Relaxed structures: ScInN2

In ScInN2, every Sc atom was replaced by Al, Ga or Y. Each began in the structure of ScInN2, and the atoms and the lattice relaxed within its symmetry.

GaInN2 (Pm), unstable to distortion according to a learned potential, relaxed in PBEsol (VASP):
{"group": "Pm", "cell": {"a": 5.533, "b": 3.128, "c": 7.732, "beta": 90.64}, "sites": [["Ga", "1a", 0.3367, 0, 0.3422], ["Ga", "1b", 0.1667, 0.5, 0.6665], ["Ga", "1b", 0.8684, 0.5, 0.3293], ["In", "1a", 0.0059, 0, 0.9999], ["In", "1a", 0.6625, 0, 0.6533], ["In", "1b", 0.503, 0.5, 0.0067], ["N", "1a", 0.3317, 0, 0.8257], ["N", "1a", 0.6705, 0, 0.189], ["N", "1a", 0.985, 0, 0.4852], ["N", "1b", 0.1724, 0.5, 0.182], ["N", "1b", 0.4417, 0.5, 0.5005], ["N", "1b", 0.8554, 0.5, 0.8197]]}

AlInN2 (Pm), held on the lattice of ScInN2, relaxed in PBEsol (VASP):
{"group": "Pm", "cell": {"a": 5.601, "b": 3.243, "c": 7.856, "beta": 90.16}, "sites": [["Al", "1a", 0.2847, 0, 0.3719], ["Al", "1b", 0.2148, 0.5, 0.6982], ["Al", "1b", 0.8638, 0.5, 0.3198], ["In", "1a", 0.6913, 0, 0.6516], ["In", "1a", 0.9973, 0, 0.9987], ["In", "1b", 0.4889, 0.5, 0.0301], ["N", "1a", 0.35, 0, 0.8198], ["N", "1a", 0.6767, 0, 0.1714], ["N", "1a", 0.9556, 0, 0.4513], ["N", "1b", 0.1616, 0.5, 0.1848], ["N", "1b", 0.4168, 0.5, 0.4998], ["N", "1b", 0.8986, 0.5, 0.8025]]}
